Orthorhombic ZrTiTa2Si4Ge4 from first principles

ZrTiTa2Si4Ge4 was built from TiTaV2Ge2 (P4mm) by making a 1 + 1 superlattice of Ti and Zr (100) planes, then replacing V by Si.

The geometry is from r2SCAN (VASP, 500 eV cutoff) under symmetry constraints. Single-point runs followed with SOGGA (VASP). Values from PBEsol (Quantum ESPRESSO) and the machine-learned potential MACE-MPA-0 follow a separate relaxation.

Computing times, on virtual CPUs of a shared Intel Xeon server
Method | k-points | One run
r2SCAN (VASP) | 9×5×5 | not given
r2SCAN (GPAW) | 9×5×5 | 3.1 min on 8 CPUs
PBEsol (Quantum ESPRESSO) | 9×5×5 | not given
SOGGA (VASP) | 9×5×5 | not given
MACE-MPA-0 | n/a | under 1 s on 1 CPU
One run is the wall time to compute the 12-atom cell from scratch, at fixed geometry with those k-points, plus any analysis of its bands, orbitals and charges, which differs between methods.

An atom moved by 1.3 Å as the cell relaxed, so its bonds may not be those that it was built with. The cell's proportions changed by 23% as it relaxed. SOGGA is a GGA for solids, which keeps the gradient expansion to second order. The density of states is a broadened average over interpolated bands, and can be 20% or more from the value at the Fermi level itself.

data_ZrTiTa2Si4Ge4
_symmetry_space_group_name_H-M 'Pmm2'
_symmetry_Int_Tables_number 25
_cell_length_a 3.467
_cell_length_b 6.928
_cell_length_c 8.305
_cell_angle_alpha 90
_cell_angle_beta 90
_cell_angle_gamma 90
loop_
_atom_site_label
_atom_site_fract_x
_atom_site_fract_y
_atom_site_fract_z
Zr1 0 0 0.8852
Ti1 0 0.5 0.8732
Si1 0 0.2517 0.6266
Si2 0.5 0 0.6256
Si3 0.5 0.5 0.6286
Ge1 0 0 0.2394
Ge2 0 0.5 0.2382
Ge3 0.5 0.269 0.0546
Ta1 0.5 0.2496 0.3849

At 0 K, MACE-MPA-0 finds no imaginary vibration in a supercell of 48 atoms.

Formation energy (eV/atom): r2SCAN gives −0.334, PBEsol gives −0.421, MACE-MPA-0 gives −0.337
Volume per atom (Å³): r2SCAN gives 16.62, PBEsol gives 16.32, MACE-MPA-0 gives 16.66
Bulk modulus (GPa): MACE-MPA-0 gives 137
Density of states within 0.4 eV of E_F (states/eV per atom): r2SCAN gives 0.44, PBEsol gives 0.51, SOGGA gives 0.51

It has no band gap in r2SCAN.